Relaxed structures: Ba2SrTi3O9

Shear strain was applied to Ba2SrTi3O9 between [001] and [100]. The strain is the decrease of the right angle between them, in hundredths of a radian. Indices refer to the conventional cell of the ordered crystal (Cm). On the cubic axes of the simpler crystal in which Sr and Ba aren't told apart, [001] is of the type <100> and [100] is of the type <110>. Only the atoms relaxed in the strained cells.

Ba2SrTi3O9 (Cm), relaxed in r2SCAN (VASP):
{"group": "Cm", "cell": {"a": 16.92, "b": 5.634, "c": 3.975, "beta": 90.13}, "sites": [["Ba", "2a", 0.1672, 0.5, 0.9978], ["Ba", "2a", 0.3336, 0, 0.9983], ["O", "2a", 0.0034, 0.5, 0.9856], ["O", "2a", 0.1675, 0, 0.9861], ["O", "2a", 0.3405, 0.5, 0.9864], ["O", "4b", 0.086, 0.2449, 0.4887], ["O", "4b", 0.2547, 0.2536, 0.4911], ["O", "4b", 0.4228, 0.2516, 0.4891], ["Sr", "2a", 0.4987, 0.5, 0.0026], ["Ti", "2a", 0.1617, 0, 0.5055], ["Ti", "2a", 0.332, 0.5, 0.5058], ["Ti", "2a", 0.4974, 0, 0.5074]]}

Ba2SrTi3O9 (Cm), +1.5% shear strain between [001] and [100], relaxed in r2SCAN (VASP):
{"group": "Cm", "cell": {"a": 16.919, "b": 5.634, "c": 3.976, "beta": 90.73}, "sites": [["Ba", "2a", 0.1672, 0.5, 0.0026], ["Ba", "2a", 0.3336, 0, 0.0028], ["O", "2a", 0.0034, 0.5, 0.0135], ["O", "2a", 0.1675, 0, 0.0129], ["O", "2a", 0.3404, 0.5, 0.0121], ["O", "4b", 0.086, 0.2448, 0.5091], ["O", "4b", 0.2547, 0.2537, 0.5079], ["O", "4b", 0.4229, 0.2515, 0.5105], ["Sr", "2a", 0.4987, 0.5, 0.9999], ["Ti", "2a", 0.1617, 0, 0.4952], ["Ti", "2a", 0.332, 0.5, 0.4979], ["Ti", "2a", 0.4974, 0, 0.4948]]}

Ba2SrTi3O9 (Cm), +1.5% shear strain between [001] and [100], relaxed in PBEsol (VASP):
{"group": "Cm", "cell": {"a": 16.801, "b": 5.597, "c": 3.953, "beta": 90.75}, "sites": [["Ba", "2a", 0.1672, 0.5, 0.0024], ["Ba", "2a", 0.3337, 0, 0.0026], ["O", "2a", 0.0034, 0.5, 0.0129], ["O", "2a", 0.1677, 0, 0.0123], ["O", "2a", 0.3402, 0.5, 0.012], ["O", "4b", 0.0859, 0.2459, 0.5096], ["O", "4b", 0.2544, 0.2526, 0.5085], ["O", "4b", 0.4225, 0.2521, 0.5111], ["Sr", "2a", 0.4988, 0.5, 0.9991], ["Ti", "2a", 0.1624, 0, 0.4949], ["Ti", "2a", 0.3323, 0.5, 0.4975], ["Ti", "2a", 0.4978, 0, 0.4944]]}

Ba2SrTi3O9 (Cm), +3% shear strain between [001] and [100], relaxed in r2SCAN (VASP):
{"group": "Cm", "cell": {"a": 16.92, "b": 5.634, "c": 3.976, "beta": 91.59}, "sites": [["Ba", "2a", 0.1671, 0.5, 0.0098], ["Ba", "2a", 0.3335, 0, 0.0112], ["O", "2a", 0.0036, 0.5, 0.9964], ["O", "2a", 0.1677, 0, 0.9963], ["O", "2a", 0.3407, 0.5, 0.9973], ["O", "4b", 0.086, 0.2451, 0.4969], ["O", "4b", 0.2547, 0.2535, 0.5014], ["O", "4b", 0.4229, 0.2518, 0.5007], ["Sr", "2a", 0.4984, 0.5, 0.0176], ["Ti", "2a", 0.1616, 0, 0.5179], ["Ti", "2a", 0.3319, 0.5, 0.5204], ["Ti", "2a", 0.4973, 0, 0.5216]]}

Ba2SrTi3O9 (Cm), +3% shear strain between [001] and [100], relaxed in PBEsol (VASP):
{"group": "Cm", "cell": {"a": 16.802, "b": 5.597, "c": 3.953, "beta": 91.61}, "sites": [["Ba", "2a", 0.167, 0.5, 0.0098], ["Ba", "2a", 0.3335, 0, 0.0113], ["O", "2a", 0.0036, 0.5, 0.9977], ["O", "2a", 0.168, 0, 0.9975], ["O", "2a", 0.3405, 0.5, 0.9982], ["O", "4b", 0.086, 0.2462, 0.4966], ["O", "4b", 0.2545, 0.2524, 0.501], ["O", "4b", 0.4226, 0.2524, 0.5003], ["Sr", "2a", 0.4984, 0.5, 0.0183], ["Ti", "2a", 0.1621, 0, 0.5167], ["Ti", "2a", 0.3321, 0.5, 0.5205], ["Ti", "2a", 0.4976, 0, 0.5208]]}

Ba2SrTi3O9 (Cm), +4.5% shear strain between [001] and [100], relaxed in r2SCAN (VASP):
{"group": "Cm", "cell": {"a": 16.922, "b": 5.634, "c": 3.976, "beta": 92.45}, "sites": [["Ba", "2a", 0.167, 0.5, 0.0099], ["Ba", "2a", 0.3333, 0, 0.0119], ["O", "2a", 0.0037, 0.5, 0.9961], ["O", "2a", 0.1679, 0, 0.9955], ["O", "2a", 0.3408, 0.5, 0.997], ["O", "4b", 0.0861, 0.2452, 0.495], ["O", "4b", 0.2548, 0.2534, 0.5007], ["O", "4b", 0.4229, 0.2519, 0.5008], ["Sr", "2a", 0.4981, 0.5, 0.0196], ["Ti", "2a", 0.1614, 0, 0.5181], ["Ti", "2a", 0.3318, 0.5, 0.5222], ["Ti", "2a", 0.4972, 0, 0.5231]]}

Ba2SrTi3O9 (Cm), +4.5% shear strain between [001] and [100], relaxed in PBEsol (VASP):
{"group": "Cm", "cell": {"a": 16.804, "b": 5.597, "c": 3.954, "beta": 92.46}, "sites": [["Ba", "2a", 0.167, 0.5, 0.0101], ["Ba", "2a", 0.3333, 0, 0.0122], ["O", "2a", 0.0037, 0.5, 0.9973], ["O", "2a", 0.1682, 0, 0.9966], ["O", "2a", 0.3406, 0.5, 0.998], ["O", "4b", 0.0861, 0.2464, 0.4945], ["O", "4b", 0.2546, 0.2523, 0.5002], ["O", "4b", 0.4227, 0.2526, 0.5004], ["Sr", "2a", 0.4981, 0.5, 0.0206], ["Ti", "2a", 0.162, 0, 0.5172], ["Ti", "2a", 0.332, 0.5, 0.5221], ["Ti", "2a", 0.4975, 0, 0.5225]]}
